Computed properties of Nb2Se5 (Pmmn)

This crystal was built from Ta2O5 (Pmmn) by replacing Ta by Nb, then replacing O by Se.

Method
Structure relaxed by LDA in the program VASP. Relaxed separately: the machine-learned potential SevenNet-0.

Computing times, on virtual CPUs of a shared server
Method | k-points | One run
LDA (VASP) | 7×2×7 | 3.6 min on 6 CPUs
HSE06 (VASP) | 4×1×4 | 8.3 min on 16 CPUs
SevenNet-0 | n/a | under 1 s on 1 CPU
One run is the wall time to compute the 14-atom cell from scratch, at fixed geometry with those k-points, plus any analysis of its bands, orbitals and charges, which differs between methods.

A machine-learned potential finds that this structure, once disturbed, distorts and gains at least 6 meV per atom. The density of states is a broadened average over interpolated bands, and can be 20% or more from the value at the Fermi level itself.

Structure
Orthorhombic, Pmmn (No. 59, origin choice 1), with a = 4.833 Å, b = 16.025 Å, c = 5.092 Å
Se 4e (0, 0.3141, 0.015), 4e (0, 0.1519, 0.555), 2a (0, 0, 0.005)
Nb 4e (0, 0.1493, 0.104)

Stability
At 0 K, SevenNet-0 finds it unstable, with imaginary vibration in a supercell of 56 atoms (down to 30i cm⁻¹).

Properties
Method | Formation energy (eV/atom) | Volume per atom (Å³) | Bulk modulus (GPa) | Density of states within 0.4 eV of E_F (states/eV per atom)
LDA | −0.371 | 28.17 | n/a | 0.43
SevenNet-0 | −0.494 | 30.37 | 55 | n/a

It has no band gap in LDA, and the states at the Fermi level are mainly Nb d and Se p. Local-orbital PBE in the program CP2K has no result, as its relaxation didn't settle in 14 steps. Local-orbital PBE in the program SIESTA has no result, as it relaxes the crystal to another structure.